Crystal record: TlGaSeTe (Fmmm)

This crystal was modelled from InGaSeTe (Ima2; itself made from InGaSe2 by substitution) by rearranging the Se and Te atoms into a pattern of space group Fmmm, then replacing In by Tl.

The geometry is from PBEsol (GPAW, 550 eV cutoff) under symmetry constraints. Single-point runs followed with optB86b-vdW (VASP). Values from the machine-learned potential PET-OMat-S follow a separate relaxation.

Computing times, on virtual CPUs of a shared server
Method | k-points | One run
PBEsol (GPAW) | 7×7×7 | 3.4 min on 8 CPUs
optB86b-vdW (VASP) | 7×7×7 | not given
PET-OMat-S | n/a | under 1 s on 1 CPU
One run is the wall time to compute the 8-atom cell from scratch, at fixed geometry with those k-points, plus any analysis of its bands, orbitals and charges, which differs between methods.

Spin-orbit coupling is left out of the properties listed below, though the crystal holds Te and Tl.

The crystal is orthorhombic, Fmmm (No. 69), with a = 6.598 Å, b = 11.380 Å, c = 11.721 Å. Its sites are Ga 8g (0.262, 0, 0); Se 8i (0, 0, 0.3386); Te 8h (0, 0.1761, 0); Tl 8f (1/4, 1/4, 1/4). Ga has 2 Se at 2.46 and 2 Te at 2.65 Å.

Method | Band gap (eV) | Formation energy (eV/atom) | Volume per atom (Å³)
PBEsol | 0.18 | −0.420 | 27.50
PET-OMat-S | n/a | −0.471 | 30.31
optB86b-vdW | 0.30 | n/a | n/a

The PBEsol gap is so narrow that the bands may be crossed or inverted.

At 0 K, PET-OMat-S finds a vibration that is very soft or unstable.